Pd2RuPtSi8 (Pmm2)

This crystal was modelled from CoNiSi4 (Pmmn; itself made from CoSi2 by substitution) by replacing 50% of the Ni by Ru in an ordered pattern, then replacing Ni by Pt, then replacing Co by Pd.

Method
PBE: plane-wave DFT, gave the structure
PET-OMat-S: machine-learned potential, relaxed for itself
r2SCAN: meta-GGA DFT, relaxed for itself

Computing times, on virtual CPUs of a shared Intel Xeon (Granite Rapids) server
Method | k-points | One run
PBE | 8×6×4 | 3.7 min on 1 CPU
r2SCAN | 8×6×4 | 1.8 min on 1 CPU
PET-OMat-S | n/a | under 1 s on 1 CPU
One run is the wall time to compute the 12-atom cell from scratch, at fixed geometry with those k-points, plus any analysis of its bands, orbitals and charges, which differs between methods.

The density of states is a broadened average over interpolated bands, and can be 20% or more from the value at the Fermi level itself.

Structure
The crystal is orthorhombic, Pmm2 (No. 25), with a = 4.067 Å, b = 5.753 Å, c = 8.176 Å. Its sites are Si 2g (0, 0.254, 0.377), 2g (0, 0.255, 0.875), 2h (1/2, 0.253, 0.631), 2h (1/2, 0.257, 0.117); Pd 1a (0, 0, 0.623), 1d (1/2, 1/2, 0.374); Ru 1d (1/2, 1/2, 0.873); Pt 1a (0, 0, 0.130).

Stability
At 0 K, PET-OMat-S finds no imaginary vibration in a supercell of 48 atoms.

Properties
Method | Formation energy (eV/atom) | Volume per atom (Å³) | Bulk modulus (GPa) | Density of states within 0.4 eV of E_F (states/eV per atom)
PBE | −0.319 | 15.94 | n/a | 0.23
PET-OMat-S | −0.317 | 15.90 | 137 | n/a
r2SCAN | −0.307 | 15.55 | n/a | 0.19

It has no band gap in PBE.